Orthorhombic NbTiSi2 from first principles

NbTiSi2 was derived from HfTiSi2 (Pmm2; itself made from TiSi by substitution) by replacing Hf by Nb.

How was it computed?
We optimised the atoms and lattice with plane-wave PBE in our DFT code, keeping the symmetry. We then ran SCAN (VASP) on the result. For comparison we relaxed it with the machine-learned potential PET-OMat-S.

Computing times, on virtual CPUs of a shared Intel Xeon (Granite Rapids) server
Method | k-points | One run
PBE (our DFT code) | 9×9×8 | 26 s on 1 CPU
SCAN (VASP) | 9×9×8 | not given
PET-OMat-S | n/a | under 1 s on 1 CPU
One run is the wall time to compute the 4-atom cell from scratch, at fixed geometry with those k-points, plus any analysis of its bands, orbitals and charges, which differs between methods.

A machine-learned potential finds that this structure, once disturbed, distorts and gains at least 35 meV per atom. The density of states is a broadened average over interpolated bands, and can be 20% or more from the value at the Fermi level itself. The Fermi velocity is from interpolated bands, which at times puts it 10 to 20% too low.

What does the calculation predict?
Property | PBE | PET-OMat-S | SCAN
Formation energy (eV/atom) | −0.445 | −0.437 | n/a
Volume per atom (Å³) | 15.30 | 15.38 | n/a
Bulk modulus (GPa) | 147 | 148 | n/a
Density of states at E_F (states/eV per atom) | 0.60 | n/a | 0.54
Shear modulus (GPa) | 64 | 64 | n/a
Debye temperature from elasticity (K) | 463 | 464 | n/a
Highest phonon at Γ (cm⁻¹) | 389 | 388 | n/a
Mean Fermi velocity (10⁵ m/s) | 4.5 | n/a | 5.0

It has no band gap in PBE, and the states at the Fermi level are mainly Ti d and Nb d.

What is known of its stability?
At 0 K, PBE finds it unstable, with imaginary vibration at the zone centre (down to 70i cm⁻¹).

Where are the atoms?
{"space_group": "Pmmm (No. 47)", "abc_angstrom": [3.584, 3.779, 4.517], "angles": [90, 90, 90], "sites": [["Si", "1g", 0, 0.5, 0.5], ["Si", "1f", 0.5, 0.5, 0], ["Ti", "1a", 0, 0, 0], ["Nb", "1d", 0.5, 0, 0.5]]}